Hg2Ge2SeS (P21/m)

This crystal was modelled from HgGeS (P21/m) by making a 2 + 2 superlattice of S and Se (100) planes (on the ordered crystal's own axes).

How was it computed?
We optimised the atoms and lattice with plane-wave PBEsol in GPAW, keeping the symmetry. For comparison we relaxed it with the machine-learned potential PET-OMAD-S+D3(BJ).

Computing times, on virtual CPUs of a shared Intel Xeon server
Method | k-points | One run
PBEsol (GPAW) | 5×4×4 | 3.2 min on 2 CPUs
HSE06 (VASP) | 3×2×2 | not given
PET-OMAD-S+D3(BJ) | n/a | under 1 s on 1 CPU
One run is the wall time to compute the 12-atom cell from scratch, at fixed geometry with those k-points, plus any analysis of its bands, orbitals and charges, which differs between methods.

An atom moved by 1.0 Å as the cell relaxed, so its bonds may not be those that it was built with. The cell's proportions changed by 37% as it relaxed. A machine-learned potential finds that this structure, once disturbed, distorts and gains at least 13 meV per atom. The formation energy's elemental references include the S8 molecule.

What does the calculation predict?
Property | PBEsol | PET-OMAD-S+D3(BJ)
Formation energy (eV/atom) | −0.140 | −0.170
Volume per atom (Å³) | 22.62 | 21.22

It has no band gap in PBEsol. OptPBE-vdW in the program VASP has no result, as it relaxes the crystal to another structure. r2SCAN in the program VASP has no result, as it relaxes the crystal to another structure.

What is known of its stability?
At 0 K, PET-OMAD-S+D3(BJ) finds it unstable, with imaginary vibration at the zone centre (down to 111i cm⁻¹).

Where are the atoms?
The crystal is monoclinic (P21/m). Its primitive cell in extended XYZ format, in Å:
12
Lattice="0 5.52 0 -0.9877 0 7.3479 6.8405 0 -1.1114" pbc="T T T"
Se 5.551 1.38 1.526
Se 0.302 4.14 4.711
S 5.212 1.38 5.23
S 0.64 4.14 1.007
Ge 5.583 4.14 1.468
Ge 5.118 4.14 5.231
Ge 0.734 1.38 1.006
Ge 0.27 1.38 4.769
Hg 2.849 1.38 3.228
Hg 3.278 1.38 -0.447
Hg 2.574 4.14 6.683
Hg 3.004 4.14 3.008